Relaxed structures: Ba3SrAu4

One point defect at a time was put into Ba3SrAu4: Au vacancy; Sr interstitial; N interstitial. The perfect cell has 32 atoms. Its lattice was held, and the atoms relaxed.

Ba3SrAu4 (Im-3m), relaxed in r2SCAN:
{"group": "Im-3m", "cell": {"a": 7.889}, "sites": [["Au", "8c", 0.25, 0.25, 0.25], ["Ba", "6b", 0, 0, 0.5], ["Sr", "2a", 0, 0, 0]]}

Ba3SrAu4 (Im-3m), relaxed in PBEsol:
{"group": "Im-3m", "cell": {"a": 7.75}, "sites": [["Au", "8c", 0.25, 0.25, 0.25], ["Ba", "6b", 0, 0, 0.5], ["Sr", "2a", 0, 0, 0]]}

A neutral Au vacancy in Ba3SrAu4 (Im-3m), 32-atom cell, relaxed in r2SCAN:
{"group": "R-3m", "cell": {"a": 11.157, "c": 27.328}, "sites": [["Au", "3b", 0, 0, 0.5], ["Au", "6c", 0, 0, 0.2505], ["Au", "9d", 0, 0.5, 0.5], ["Au", "9e", 0, 0.5, 0], ["Au", "18h", 0.0067, 0.5034, 0.7492], ["Ba", "18h", 0.0014, 0.5007, 0.1247], ["Ba", "18h", 0.0034, 0.5017, 0.3755], ["Sr", "6c", 0, 0, 0.1282], ["Sr", "6c", 0, 0, 0.3745]]}

A neutral Au vacancy in Ba3SrAu4 (Im-3m), 32-atom cell, relaxed in PBEsol:
{"group": "R-3m", "cell": {"a": 10.96, "c": 26.846}, "sites": [["Au", "3b", 0, 0, 0.5], ["Au", "6c", 0, 0, 0.2507], ["Au", "9d", 0, 0.5, 0.5], ["Au", "9e", 0, 0.5, 0], ["Au", "18h", 0.0053, 0.5026, 0.7494], ["Ba", "18h", 0.0009, 0.5004, 0.1247], ["Ba", "18h", 0.003, 0.5015, 0.3754], ["Sr", "6c", 0, 0, 0.1279], ["Sr", "6c", 0, 0, 0.3746]]}

A neutral Sr interstitial in Ba3SrAu4 (Im-3m), 32-atom cell, relaxed in r2SCAN:
{"group": "Immm", "cell": {"a": 11.157, "b": 11.157, "c": 15.778}, "sites": [["Au", "8l", 0, 0.2258, 0.1031], ["Au", "8l", 0, 0.2533, 0.3742], ["Au", "8m", 0.213, 0.5, 0.3511], ["Au", "8m", 0.2482, 0, 0.3664], ["Ba", "2b", 0, 0.5, 0.5], ["Ba", "2d", 0, 0.5, 0], ["Ba", "4i", 0, 0, 0.2458], ["Ba", "8k", 0.25, 0.25, 0.25], ["Ba", "8n", 0.2385, 0.2218, 0.5], ["Sr", "2c", 0, 0, 0.5], ["Sr", "4e", 0.1337, 0, 0], ["Sr", "4j", 0, 0.5, 0.2344]]}

A neutral Sr interstitial in Ba3SrAu4 (Im-3m), 32-atom cell, relaxed in PBEsol:
{"group": "Immm", "cell": {"a": 10.96, "b": 10.96, "c": 15.499}, "sites": [["Au", "8l", 0, 0.2275, 0.1023], ["Au", "8l", 0, 0.2571, 0.3728], ["Au", "8m", 0.2111, 0.5, 0.3503], ["Au", "8m", 0.2457, 0, 0.3661], ["Ba", "2b", 0, 0.5, 0.5], ["Ba", "2d", 0, 0.5, 0], ["Ba", "4i", 0, 0, 0.2446], ["Ba", "8k", 0.25, 0.25, 0.25], ["Ba", "8n", 0.2374, 0.2226, 0.5], ["Sr", "2c", 0, 0, 0.5], ["Sr", "4e", 0.1341, 0, 0], ["Sr", "4j", 0, 0.5, 0.2314]]}

A neutral N interstitial in Ba3SrAu4 (Im-3m), 32-atom cell, relaxed in r2SCAN:
{"group": "Imm2", "cell": {"a": 11.157, "b": 15.778, "c": 11.157}, "sites": [["Au", "4d", 0, 0.124, 0.7528], ["Au", "4d", 0, 0.1442, 0.2564], ["Au", "4d", 0, 0.373, 0.2541], ["Au", "4d", 0, 0.3753, 0.7548], ["Au", "8e", 0.2479, 0.3733, 0.5025], ["Au", "8e", 0.248, 0.3743, 0.0049], ["Ba", "2a", 0, 0, 0.492], ["Ba", "2b", 0, 0.5, 0.5082], ["Ba", "4c", 0.2389, 0, 0.2536], ["Ba", "4c", 0.2492, 0, 0.7556], ["Ba", "4d", 0, 0.2515, 0.0016], ["Ba", "8e", 0.2481, 0.2477, 0.7527], ["N", "2a", 0, 0, 0.2479], ["Sr", "2a", 0, 0, 0.0207], ["Sr", "2b", 0, 0.5, 0.0051], ["Sr", "4d", 0, 0.2513, 0.5015]]}

A neutral N interstitial in Ba3SrAu4 (Im-3m), 32-atom cell, relaxed in PBEsol:
{"group": "Imm2", "cell": {"a": 10.96, "b": 15.499, "c": 10.96}, "sites": [["Au", "4d", 0, 0.1225, 0.7534], ["Au", "4d", 0, 0.1441, 0.2558], ["Au", "4d", 0, 0.3691, 0.2543], ["Au", "4d", 0, 0.3762, 0.7544], ["Au", "8e", 0.2477, 0.3731, 0.5025], ["Au", "8e", 0.2479, 0.3741, 0.0051], ["Ba", "2a", 0, 0, 0.4937], ["Ba", "2b", 0, 0.5, 0.5061], ["Ba", "4c", 0.2408, 0, 0.2534], ["Ba", "4c", 0.2491, 0.5, 0.2553], ["Ba", "4d", 0, 0.2511, 0.0006], ["Ba", "8e", 0.247, 0.248, 0.7531], ["N", "2a", 0, 0, 0.2478], ["Sr", "2a", 0, 0, 0.0181], ["Sr", "2b", 0, 0.5, 0.0058], ["Sr", "4d", 0, 0.2509, 0.5033]]}
